Relaxed structures: TiSi

The outermost plane of Si on both faces of a (001) film of TiSi was replaced by C, Al or Cu. The film has 16 atoms in its cell. They relaxed, at the in-plane lattice that an earlier step gave it.

A (001) film of TiSi, about 10 Å thick, relaxed in LDA (Quantum ESPRESSO):
16
Lattice="6.4021 0 0 0 3.5903 0 0 0 21.8405" pbc="T T F"
Si 0.233 0.898 6.401
Ti 2.121 2.693 6.725
Si 6.119 2.693 7.827
Ti 4.275 0.898 7.887
Ti 1.134 0.898 9.024
Si 2.919 2.693 9.022
Ti 5.308 2.693 10.262
Si 3.499 0.898 10.435
Si 0.298 0.898 11.406
Ti 2.107 2.693 11.578
Ti 4.335 0.898 12.816
Si 6.12 2.693 12.818
Ti 1.074 0.898 13.954
Si 2.917 2.693 14.014
Ti 5.323 2.693 15.116
Si 3.435 0.898 15.44

A (001) film of TiSi, about 10 Å thick, with C for the outermost Si, relaxed in LDA (Quantum ESPRESSO):
16
Lattice="6.4021 0 0 0 3.5903 0 0 0 22.0392" pbc="T T F"
Ti 1.788 2.693 6.847
C 0.449 0.898 7.196
Ti 4.4 0.898 7.91
Si 6.098 2.693 7.955
Si 2.937 2.693 9.015
Ti 1.105 0.898 9.197
Ti 5.324 2.693 10.387
Si 3.508 0.898 10.462
Si 0.307 0.898 11.577
Ti 2.123 2.693 11.653
Ti 4.307 0.898 12.842
Si 6.138 2.693 13.025
Ti 1.198 0.898 14.129
Si 2.897 2.693 14.085
C 3.65 0.898 14.843
Ti 4.989 2.693 15.192

A (001) film of TiSi, about 10 Å thick, with Al for the outermost Si, spin-polarized, relaxed in LDA (Quantum ESPRESSO):
16
Lattice="6.4021 0 0 0 3.5903 0 0 0 22.0392" pbc="T T F"
Al 0.23 0.898 6.242
Ti 2.192 2.693 6.819
Si 6.127 2.693 7.877
Ti 4.27 0.898 8.039
Ti 1.116 0.898 9.085
Si 2.901 2.693 9.149
Ti 5.29 2.693 10.349
Si 3.483 0.898 10.564
Si 0.282 0.898 11.475
Ti 2.089 2.693 11.69
Si 6.102 2.693 12.89
Ti 4.317 0.898 12.954
Ti 1.069 0.898 14
Si 2.925 2.693 14.162
Ti 5.393 2.693 15.22
Al 3.431 0.898 15.797

A (001) film of TiSi, about 10 Å thick, with Cu for the outermost Si, spin-polarized, relaxed in LDA (Quantum ESPRESSO):
16
Lattice="6.4021 0 0 0 3.5903 0 0 0 22.0392" pbc="T T F"
Cu 0.45 0.898 6.634
Ti 2.176 2.693 6.791
Si 6.084 2.693 7.863
Ti 4.252 0.898 8.022
Ti 1.077 0.898 9.116
Si 2.872 2.693 9.13
Ti 5.248 2.693 10.359
Si 3.45 0.898 10.55
Si 0.249 0.898 11.489
Ti 2.047 2.693 11.68
Ti 4.278 0.898 12.923
Si 6.073 2.693 12.909
Ti 1.051 0.898 14.017
Si 2.883 2.693 14.176
Ti 5.377 2.693 15.248
Cu 3.651 0.898 15.406
